Trigonal CdHgZn2S2Se2 from first principles

This crystal was modelled from HgZnSSe (P3m1; itself made from ZnS by substitution) by making a 1 + 1 superlattice of Hg and Cd (0001) planes (on the ordered crystal's own axes).

VASP relaxed the cell in r2SCAN, with PBE PAW potentials (S, Zn, Se, Cd, Hg), a 450 eV cutoff, Gaussian smearing of 0.02 eV. That geometry also served for the hybrid HSE06@PBE (GPAW). A copy was also relaxed with PBEsol (VASP).

Computing times, on virtual CPUs of a shared Intel Xeon server
Method | k-points | One run
r2SCAN (VASP) | 7×7×2 | not given
r2SCAN (GPAW) | 7×7×2 | 1.9 min on 8 CPUs
PBEsol (VASP) | 7×7×2 | not given
SCAN (VASP) | 7×7×2 | not given
HSE06@PBE (GPAW) | 4×4×1 | 73 s on 2 CPUs
One run is the wall time to compute the 8-atom cell from scratch, at fixed geometry with those k-points, plus any analysis of its bands, orbitals and charges, which differs between methods.

Spin-orbit coupling is left out of the properties listed below, though the crystal holds Hg. The formation energy's elemental references include the S8 molecule.

Band gap (eV): r2SCAN gives 1.05, HSE06@PBE gives 1.58, PBEsol gives 0.58
Formation energy (eV/atom): r2SCAN gives −0.677, PBEsol gives −0.537
Volume per atom (Å³): r2SCAN gives 24.21, PBEsol gives 23.74
Bulk modulus (GPa): PBEsol gives 62
Harmonic-mean electron mass (m_e): r2SCAN gives 0.112, PBEsol gives 0.071
Harmonic-mean hole mass (m_e): r2SCAN gives 0.30, PBEsol gives 0.20

In r2SCAN the gap is direct in this ordered cell; the valence edge is mainly S p and Se p.

At 0 K, PBEsol finds no imaginary vibration at the zone centre.

The crystal is trigonal (P3m1). Its primitive cell in POSCAR format:
CdHgZn2S2Se2
1.0
4.0802 0 0
-2.0401 3.5335 0
0 0 13.4357
S Zn Se Cd Hg
2 2 2 1 1
Direct
0.6667 0.3333 0.072
0.6667 0.3333 0.5737
0.6667 0.3333 0.2452
0.6667 0.3333 0.7466
0.3333 0.6667 0.3035
0.3333 0.6667 0.8058
0.3333 0.6667 0.0027
0.3333 0.6667 0.5005